Relaxed structures: CdZn3Se4

In CdZn3Se4, a fraction x of the Se atoms was replaced by Te. Every composition used one cell of 8 atoms with 4 of these sites, and the atoms and the lattice relaxed.

CdZn3Se4 (Pmm2), relaxed in HSE06 (our DFT code):
{"group": "Pmm2", "cell": {"a": 4.097, "b": 8.227, "c": 5.816}, "sites": [["Cd", "1b", 0, 0.5, 0.9986], ["Se", "1c", 0.5, 0, 0.242], ["Se", "1d", 0.5, 0.5, 0.2822], ["Se", "2g", 0, 0.2367, 0.7394], ["Zn", "1a", 0, 0, 0.9991], ["Zn", "2h", 0.5, 0.2413, 0.4996]]}

CdZn3Se4 (Pmm2), relaxed in LDA (VASP):
{"group": "Pmm2", "cell": {"a": 4.009, "b": 8.056, "c": 5.692}, "sites": [["Cd", "1b", 0, 0.5, 0.9975], ["Se", "1c", 0.5, 0, 0.2417], ["Se", "1d", 0.5, 0.5, 0.2844], ["Se", "2g", 0, 0.2356, 0.7387], ["Zn", "1a", 0, 0, 0.0001], ["Zn", "2h", 0.5, 0.2408, 0.4995]]}

CdZn3Se4 (Pmm2), relaxed in MS0 (VASP):
{"group": "Pmm2", "cell": {"a": 4.092, "b": 8.192, "c": 5.792}, "sites": [["Cd", "1b", 0, 0.5, 0.0002], ["Se", "1c", 0.5, 0, 0.2404], ["Se", "1d", 0.5, 0.5, 0.2842], ["Se", "2g", 0, 0.237, 0.7381], ["Zn", "1a", 0, 0, 0.994], ["Zn", "2h", 0.5, 0.2413, 0.5025]]}

CdZn3TeSe3 (Pm), relaxed in PBEsol (our DFT code):
{"group": "Pm", "cell": {"a": 5.844, "b": 4.137, "c": 8.283, "beta": 90.18}, "sites": [["Cd", "1a", 0.9917, 0, 0.4872], ["Se", "1a", 0.2625, 0, 0.2366], ["Se", "1b", 0.7176, 0.5, 0.4934], ["Se", "1b", 0.7581, 0.5, 0.0085], ["Te", "1a", 0.2595, 0, 0.7622], ["Zn", "1a", 0.9915, 0, 0.0125], ["Zn", "1b", 0.4927, 0.5, 0.2413], ["Zn", "1b", 0.5265, 0.5, 0.7583]]}

CdZn3TeSe3 (Pm), relaxed in r2SCAN (our DFT code):
{"group": "Pm", "cell": {"a": 5.886, "b": 4.165, "c": 8.342, "beta": 90.22}, "sites": [["Cd", "1a", 0.9914, 0, 0.4869], ["Se", "1a", 0.2627, 0, 0.2364], ["Se", "1b", 0.7168, 0.5, 0.4935], ["Se", "1b", 0.7584, 0.5, 0.0087], ["Te", "1a", 0.2596, 0, 0.7623], ["Zn", "1a", 0.9921, 0, 0.0125], ["Zn", "1b", 0.493, 0.5, 0.2412], ["Zn", "1b", 0.5262, 0.5, 0.7585]]}

CdZn3Te2Se2 (Pmm2), relaxed in PBEsol (our DFT code):
{"group": "Pmm2", "cell": {"a": 4.197, "b": 8.47, "c": 5.949}, "sites": [["Cd", "1b", 0, 0.5, 0.9792], ["Se", "2g", 0, 0.2359, 0.7405], ["Te", "1c", 0.5, 0, 0.2419], ["Te", "1d", 0.5, 0.5, 0.2828], ["Zn", "1a", 0, 0, 0.9811], ["Zn", "2h", 0.5, 0.2403, 0.517]]}

CdZn3Te2Se2 (Pmm2), relaxed in r2SCAN (our DFT code):
{"group": "Pmm2", "cell": {"a": 4.227, "b": 8.537, "c": 5.994}, "sites": [["Cd", "1b", 0, 0.5, 0.9789], ["Se", "2g", 0, 0.2354, 0.7404], ["Te", "1c", 0.5, 0, 0.2419], ["Te", "1d", 0.5, 0.5, 0.2836], ["Zn", "1a", 0, 0, 0.9809], ["Zn", "2h", 0.5, 0.24, 0.5169]]}

CdZn3Te2Se2 (Pmm2), relaxed in LDA (VASP):
{"group": "Pmm2", "cell": {"a": 4.155, "b": 8.387, "c": 5.891}, "sites": [["Cd", "1b", 0, 0.5, 0.9788], ["Se", "2g", 0, 0.2356, 0.7403], ["Te", "1c", 0.5, 0, 0.242], ["Te", "1d", 0.5, 0.5, 0.283], ["Zn", "1a", 0, 0, 0.9816], ["Zn", "2h", 0.5, 0.2403, 0.517]]}

CdZn3Te3Se (Pmm2), relaxed in HSE06 (our DFT code):
{"group": "Pmm2", "cell": {"a": 4.333, "b": 8.727, "c": 6.111}, "sites": [["Cd", "1b", 0, 0.5, 0.9906], ["Se", "1c", 0.5, 0, 0.2433], ["Te", "1d", 0.5, 0.5, 0.2798], ["Te", "2g", 0, 0.2312, 0.7415], ["Zn", "1a", 0, 0, 0.023], ["Zn", "2h", 0.5, 0.2293, 0.4903]]}

CdZn3Te3Se (Pmm2), relaxed in PBEsol (our DFT code):
{"group": "Pmm2", "cell": {"a": 4.28, "b": 8.624, "c": 6.032}, "sites": [["Cd", "1b", 0, 0.5, 0.9898], ["Se", "1c", 0.5, 0, 0.2426], ["Te", "1d", 0.5, 0.5, 0.2815], ["Te", "2g", 0, 0.2305, 0.7411], ["Zn", "1a", 0, 0, 0.0239], ["Zn", "2h", 0.5, 0.2289, 0.49]]}

CdZn3Te3Se (Pmm2), relaxed in r2SCAN (our DFT code):
{"group": "Pmm2", "cell": {"a": 4.314, "b": 8.699, "c": 6.081}, "sites": [["Cd", "1b", 0, 0.5, 0.9898], ["Se", "1c", 0.5, 0, 0.2428], ["Te", "1d", 0.5, 0.5, 0.2819], ["Te", "2g", 0, 0.2303, 0.741], ["Zn", "1a", 0, 0, 0.0233], ["Zn", "2h", 0.5, 0.2287, 0.49]]}

CdZn3Te3Se (Pmm2), relaxed in MS0 (VASP):
{"group": "Pmm2", "cell": {"a": 4.315, "b": 8.664, "c": 6.073}, "sites": [["Cd", "1b", 0, 0.5, 0.9909], ["Se", "1c", 0.5, 0, 0.2422], ["Te", "1d", 0.5, 0.5, 0.2801], ["Te", "2g", 0, 0.2314, 0.7404], ["Zn", "1a", 0, 0, 0.0199], ["Zn", "2h", 0.5, 0.2292, 0.493]]}

CdZn3Te4 (Pmm2), relaxed in LDA (CP2K):
{"group": "Pmm2", "cell": {"a": 4.325, "b": 8.681, "c": 6.133}, "sites": [["Cd", "1b", 0, 0.5, 0.9981], ["Te", "1c", 0.5, 0, 0.2425], ["Te", "1d", 0.5, 0.5, 0.2798], ["Te", "2g", 0, 0.2373, 0.7402], ["Zn", "1a", 0, 0, 0.0002], ["Zn", "2h", 0.5, 0.2418, 0.4996]]}
